Relaxed structures: RbNaH2O2

In RbNaH2O2, one O atom in 12 (6-fold site) was replaced by N or Cl. All runs used one cell of 36 atoms, in which the atoms and the lattice relaxed.

RbNaH2O2 (Pm), relaxed in PBEsol (Quantum ESPRESSO):
{"group": "Pm", "cell": {"a": 4.206, "b": 4.028, "c": 5.923, "beta": 109.34}, "sites": [["H", "1a", 0.9509, 0, 0.3921], ["H", "1b", 0.0708, 0.5, 0.6093], ["Na", "1a", 0.5543, 0, 0.8343], ["O", "1a", 0.8063, 0, 0.2238], ["O", "1b", 0.3023, 0.5, 0.722], ["Rb", "1b", 0.3154, 0.5, 0.2185]]}

N substituting for O (6-fold site) in RbNaH2O2 (Pm), 1 in 12, spin-polarized, relaxed in PBEsol (Quantum ESPRESSO):
36
Lattice="0 8.0832 0 -7.2406 -4.0416 -3.9309 -3.1192 4.0416 8.0416" pbc="T T T"
Na -7.589 0 -2.176
Na -7.614 4.042 -2.15
O -7.967 -2.025 -1.229
O -7.967 2.025 -1.229
Rb -5.03 2.037 -1.188
Rb -5.03 6.046 -1.188
H -8.234 -1.892 -0.292
H -8.234 1.892 -0.292
H -2.298 2.016 -0.288
H -2.298 6.067 -0.288
H -3.682 0 0.258
H -3.516 4.042 0.305
O -4.469 0 0.844
O -4.32 4.042 0.866
Na -6.477 0 1.843
Na -6.235 4.042 1.934
Rb -3.682 1.947 2.742
Rb -3.682 6.136 2.742
O -6.528 2.029 2.948
Rb -9.482 2.065 2.907
Rb -9.482 6.018 2.907
O -6.528 6.054 2.948
H -6.839 2.027 3.879
H -2.114 4.042 3.907
H -6.839 6.056 3.879
H -8.001 8.083 4.302
H -2.114 8.083 4.272
H -7.919 4.042 4.358
O -2.92 8.083 4.831
O -8.737 4.042 4.901
N -2.558 4.042 4.856
O -8.779 8.083 4.899
Na -4.805 4.042 5.803
Na -4.894 8.083 5.793
O -5.167 6.056 6.805
O -5.167 10.111 6.805
